Relaxed structures: Ta3NbPd8

In Ta3NbPd8, every Ta atom was replaced by Ti, V or Mo. Each began in the structure of Ta3NbPd8, and the atoms and the lattice relaxed within its symmetry.

Ta3NbPd8 (C2/m), relaxed in PBEsol (our DFT code):
{"group": "C2/m", "cell": {"a": 9.344, "b": 8.364, "c": 4.791, "beta": 101.92}, "sites": [["Nb", "2a", 0, 0, 0], ["Pd", "4g", 0, 0.3349, 0], ["Pd", "4h", 0, 0.1658, 0.5], ["Pd", "8j", 0.249, 0.3343, 0.7486], ["Ta", "2d", 0, 0.5, 0.5], ["Ta", "4i", 0.2484, 0, 0.7525]]}

Ta3NbPd8 (C2/m), relaxed in AM05 (VASP):
{"group": "C2/m", "cell": {"a": 9.333, "b": 8.354, "c": 4.787, "beta": 101.9}, "sites": [["Nb", "2a", 0, 0, 0], ["Pd", "4g", 0, 0.3351, 0], ["Pd", "4h", 0, 0.1661, 0.5], ["Pd", "8j", 0.2487, 0.3342, 0.7484], ["Ta", "2d", 0, 0.5, 0.5], ["Ta", "4i", 0.2484, 0, 0.7524]]}

Ta3NbPd8 (C2/m), relaxed in mBEEF (VASP):
{"group": "C2/m", "cell": {"a": 9.348, "b": 8.382, "c": 4.775, "beta": 102.33}, "sites": [["Nb", "2a", 0, 0, 0], ["Pd", "4g", 0, 0.3359, 0], ["Pd", "4h", 0, 0.1652, 0.5], ["Pd", "8j", 0.2485, 0.335, 0.7484], ["Ta", "2d", 0, 0.5, 0.5], ["Ta", "4i", 0.2485, 0, 0.7524]]}

Ta3NbPd8 (C2/m), relaxed in HSE06 (our DFT code):
{"group": "C2/m", "cell": {"a": 9.48, "b": 8.441, "c": 4.782, "beta": 103.65}, "sites": [["Nb", "2a", 0, 0, 0], ["Pd", "4g", 0, 0.3363, 0], ["Pd", "4h", 0, 0.1655, 0.5], ["Pd", "8j", 0.2482, 0.3352, 0.7466], ["Ta", "2d", 0, 0.5, 0.5], ["Ta", "4i", 0.2457, 0, 0.7571]]}

Ti3NbPd8 (C2/m), relaxed in r2SCAN (our DFT code) (doubtful: this method may have relaxed the cell to another structure than the given one):
{"group": "C2/m", "cell": {"a": 10.138, "b": 8.547, "c": 4.653, "beta": 113.72}, "sites": [["Nb", "2a", 0, 0, 0], ["Pd", "4g", 0, 0.3406, 0], ["Pd", "4h", 0, 0.1594, 0.5], ["Pd", "8j", 0.2487, 0.3407, 0.7488], ["Ti", "2d", 0, 0.5, 0.5], ["Ti", "4i", 0.247, 0.5, 0.2476]]}

NbV3Pd8 (C2/m), relaxed in r2SCAN (our DFT code):
{"group": "C2/m", "cell": {"a": 9.072, "b": 8.276, "c": 4.712, "beta": 100.53}, "sites": [["Nb", "2a", 0, 0, 0], ["Pd", "4g", 0, 0.3387, 0], ["Pd", "4h", 0, 0.1649, 0.5], ["Pd", "8j", 0.2478, 0.3357, 0.7489], ["V", "2d", 0, 0.5, 0.5], ["V", "4i", 0.2434, 0.5, 0.2586]]}

NbV3Pd8 (C2/m), relaxed in HSE06 (our DFT code):
{"group": "C2/m", "cell": {"a": 9.026, "b": 8.257, "c": 4.702, "beta": 100.16}, "sites": [["Nb", "2a", 0, 0, 0], ["Pd", "4g", 0, 0.3382, 0], ["Pd", "4h", 0, 0.1647, 0.5], ["Pd", "8j", 0.2483, 0.3358, 0.7493], ["V", "2d", 0, 0.5, 0.5], ["V", "4i", 0.2408, 0.5, 0.2612]]}

NbMo3Pd8 (C2/m), relaxed in AM05 (VASP):
{"group": "C2/m", "cell": {"a": 9.101, "b": 8.195, "c": 4.778, "beta": 99.58}, "sites": [["Mo", "2d", 0, 0.5, 0.5], ["Mo", "4i", 0.2452, 0.5, 0.2567], ["Nb", "2a", 0, 0, 0], ["Pd", "4g", 0, 0.3363, 0], ["Pd", "4h", 0, 0.1662, 0.5], ["Pd", "8j", 0.2492, 0.3339, 0.7503]]}

NbMo3Pd8 (C2/m), relaxed in mBEEF (VASP):
{"group": "C2/m", "cell": {"a": 9.122, "b": 8.209, "c": 4.786, "beta": 99.65}, "sites": [["Mo", "2d", 0, 0.5, 0.5], ["Mo", "4i", 0.2447, 0.5, 0.2568], ["Nb", "2a", 0, 0, 0], ["Pd", "4g", 0, 0.3363, 0], ["Pd", "4h", 0, 0.1657, 0.5], ["Pd", "8j", 0.2497, 0.3342, 0.7505]]}

NbMo3Pd8 (C2/m), relaxed in r2SCAN (our DFT code):
{"group": "C2/m", "cell": {"a": 9.171, "b": 8.255, "c": 4.819, "beta": 99.51}, "sites": [["Mo", "2d", 0, 0.5, 0.5], ["Mo", "4i", 0.2447, 0.5, 0.257], ["Nb", "2a", 0, 0, 0], ["Pd", "4g", 0, 0.3357, 0], ["Pd", "4h", 0, 0.1661, 0.5], ["Pd", "8j", 0.2497, 0.3338, 0.7507]]}

NbMo3Pd8 (C2/m), relaxed in HSE06 (our DFT code):
{"group": "C2/m", "cell": {"a": 9.148, "b": 8.219, "c": 4.8, "beta": 99.65}, "sites": [["Mo", "2d", 0, 0.5, 0.5], ["Mo", "4i", 0.2437, 0.5, 0.2579], ["Nb", "2a", 0, 0, 0], ["Pd", "4g", 0, 0.3358, 0], ["Pd", "4h", 0, 0.1661, 0.5], ["Pd", "8j", 0.25, 0.1661, 0.2492]]}

NbV3Pd8 (C2/m), held on the lattice of Ta3NbPd8, spin-polarized, relaxed in PBEsol (our DFT code) (doubtful):
{"group": "C2/m", "cell": {"a": 9.344, "b": 8.364, "c": 4.791, "beta": 101.92}, "sites": [["Nb", "2a", 0, 0, 0], ["Pd", "4g", 0, 0.3385, 0], ["Pd", "4h", 0, 0.1641, 0.5], ["Pd", "8j", 0.2482, 0.3363, 0.7492], ["V", "2d", 0, 0.5, 0.5], ["V", "4i", 0.2426, 0.5, 0.2595]]}

NbV3Pd8 (C2/m), held on the lattice of Ta3NbPd8, spin-polarized, relaxed in r2SCAN (our DFT code) (doubtful):
{"group": "C2/m", "cell": {"a": 9.432, "b": 8.434, "c": 4.807, "beta": 102.57}, "sites": [["Nb", "2a", 0, 0, 0], ["Pd", "4g", 0, 0.3381, 0], ["Pd", "4h", 0, 0.1636, 0.5], ["Pd", "8j", 0.2488, 0.3367, 0.7497], ["V", "2d", 0, 0.5, 0.5], ["V", "4i", 0.246, 0.5, 0.255]]}
